Relaxed structures: HfZr2S4Se2

In HfZr2S4Se2, every Zr atom was replaced by Ti or Sn. Each began in the structure of HfZr2S4Se2, and the atoms and the lattice relaxed within its symmetry.

HfZr2S4Se2 (P-3m1), relaxed in r2SCAN+D3(BJ) (VASP):
{"group": "P-3m1", "cell": {"a": 3.69, "c": 17.882}, "sites": [["Hf", "1a", 0, 0, 0], ["S", "2d", "1/3", "2/3", 0.0784], ["S", "2d", "1/3", "2/3", 0.7548], ["Se", "2d", "1/3", "2/3", 0.4151], ["Zr", "2c", 0, 0, 0.3238]]}

HfZr2S4Se2 (P-3m1), relaxed in rev-vdW-DF2 (VASP):
{"group": "P-3m1", "cell": {"a": 3.677, "c": 17.787}, "sites": [["Hf", "1a", 0, 0, 0], ["S", "2d", "1/3", "2/3", 0.0801], ["S", "2d", "1/3", "2/3", 0.7561], ["Se", "2d", "1/3", "2/3", 0.4171], ["Zr", "2c", 0, 0, 0.3238]]}

HfTi2S4Se2 (P-3m1), relaxed in r2SCAN+D3(BJ) (VASP):
{"group": "P-3m1", "cell": {"a": 3.529, "c": 17.601}, "sites": [["Hf", "1a", 0, 0, 0], ["S", "2d", "1/3", "2/3", 0.0837], ["S", "2d", "1/3", "2/3", 0.7495], ["Se", "2d", "1/3", "2/3", 0.4137], ["Ti", "2c", 0, 0, 0.3248]]}

HfTi2S4Se2 (P-3m1), relaxed in rev-vdW-DF2 (VASP):
{"group": "P-3m1", "cell": {"a": 3.512, "c": 17.567}, "sites": [["Hf", "1a", 0, 0, 0], ["S", "2d", "1/3", "2/3", 0.0854], ["S", "2d", "1/3", "2/3", 0.7512], ["Se", "2d", "1/3", "2/3", 0.4152], ["Ti", "2c", 0, 0, 0.324]]}

HfSn2S4Se2 (P-3m1), relaxed in r2SCAN+D3(BJ) (VASP):
{"group": "P-3m1", "cell": {"a": 3.699, "c": 18.084}, "sites": [["Hf", "1a", 0, 0, 0], ["S", "2d", "1/3", "2/3", 0.0773], ["S", "2d", "1/3", "2/3", 0.757], ["Se", "2d", "1/3", "2/3", 0.4125], ["Sn", "2c", 0, 0, 0.3234]]}

HfSn2S4Se2 (P-3m1), relaxed in rev-vdW-DF2 (VASP):
{"group": "P-3m1", "cell": {"a": 3.716, "c": 17.923}, "sites": [["Hf", "1a", 0, 0, 0], ["S", "2d", "1/3", "2/3", 0.0785], ["S", "2d", "1/3", "2/3", 0.7589], ["Se", "2d", "1/3", "2/3", 0.4153], ["Sn", "2c", 0, 0, 0.3237]]}

HfTi2S4Se2 (P-3m1), held on the lattice of HfZr2S4Se2, relaxed in r2SCAN+D3(BJ) (VASP):
{"group": "P-3m1", "cell": {"a": 3.691, "c": 17.88}, "sites": [["Hf", "1a", 0, 0, 0], ["S", "2d", "1/3", "2/3", 0.0787], ["S", "2d", "1/3", "2/3", 0.7428], ["Se", "2d", "1/3", "2/3", 0.4109], ["Ti", "2c", 0, 0, 0.3262]]}

HfTi2S4Se2 (P-3m1), held on the lattice of HfZr2S4Se2, relaxed in rev-vdW-DF2 (VASP):
{"group": "P-3m1", "cell": {"a": 3.678, "c": 17.782}, "sites": [["Hf", "1a", 0, 0, 0], ["S", "2d", "1/3", "2/3", 0.0804], ["S", "2d", "1/3", "2/3", 0.7436], ["Se", "2d", "1/3", "2/3", 0.4132], ["Ti", "2c", 0, 0, 0.3261]]}
